Computed properties of AuInSe4 (C2/m)

This crystal was built from AuInTe4 (C2/m) by replacing Te by Se.

Structure relaxed by PBEsol in our DFT code. Relaxed separately: the hybrid HSE06 (our DFT code), the hybrid HSEsol+SOC (our DFT code) and MS-B86bl (VASP).

Computing times, on virtual CPUs of a shared AMD EPYC server
Method | k-points | One run
PBEsol (our DFT code) | 9×9×9 | 91 s on 1 CPU
MS-B86bl (VASP) | 9×9×9 | not given
r2SCAN (our DFT code) | 9×9×9 | 90 s on 1 CPU
HSEsol+SOC (our DFT code) | 7×7×7 | 2.8 min on 16 CPUs
HSE06 (our DFT code) | 7×7×7 | 45 s on 8 CPUs
One run is the wall time to compute the 6-atom cell from scratch, at fixed geometry with those k-points, plus any analysis of its bands, orbitals and charges, which differs between methods.

HSE06 tends to make a metal's bands too wide and its moments too large, so a GGA is often nearer to measurement. HSEsol+SOC tends to make a metal's bands too wide and its moments too large, so a GGA is often nearer to measurement. HSEsol is HSE06's screened hybrid on PBEsol in place of PBE. MS-B86bl is a meta-GGA “made simple”, meant for molecules on metals. The density of states is a broadened average over interpolated bands, and can be 20% or more from the value at the Fermi level itself.

The crystal is monoclinic (C2/m). Its primitive cell in extended XYZ format, in Å:
6
Lattice="-3.9231 0 0 1.9616 5.9543 -0.0998 1.9616 2.2943 -5.9269" pbc="T T T"
In 0 4.124 -3.013
Se -1.962 2.306 -3.482
Se 1.962 5.943 -2.545
Se 0 4.435 -5.821
Se 0 3.814 -0.205
Au 0 0 0

At 0 K, PBEsol finds it unstable, with imaginary vibration at the zone centre (down to 118i cm⁻¹), though HSE06 finds no imaginary vibration at the zone centre.

Formation energy (eV/atom): PBEsol gives −0.176, HSE06 gives −0.175, MS-B86bl gives −0.100
Volume per atom (Å³): PBEsol gives 22.92, HSE06 gives 25.11, HSEsol+SOC gives 23.46, MS-B86bl gives 24.94
Bulk modulus (GPa): HSE06 gives 29
Density of states at E_F (states/eV per atom): PBEsol gives 0.34, HSE06 gives 0.13, HSEsol+SOC gives 0.13, MS-B86bl gives 0.20
Shear modulus (GPa): HSE06 gives 14
Debye temperature from elasticity (K): HSE06 gives 163
Highest phonon at Γ (cm⁻¹): PBEsol gives 225, HSE06 gives 233

It has no band gap in PBEsol, and the states at the Fermi level are mainly Se p. It has none in HSEsol+SOC or HSE06 either. The machine-learned potential SevenNet-0 has no result, as it relaxes the crystal to another structure.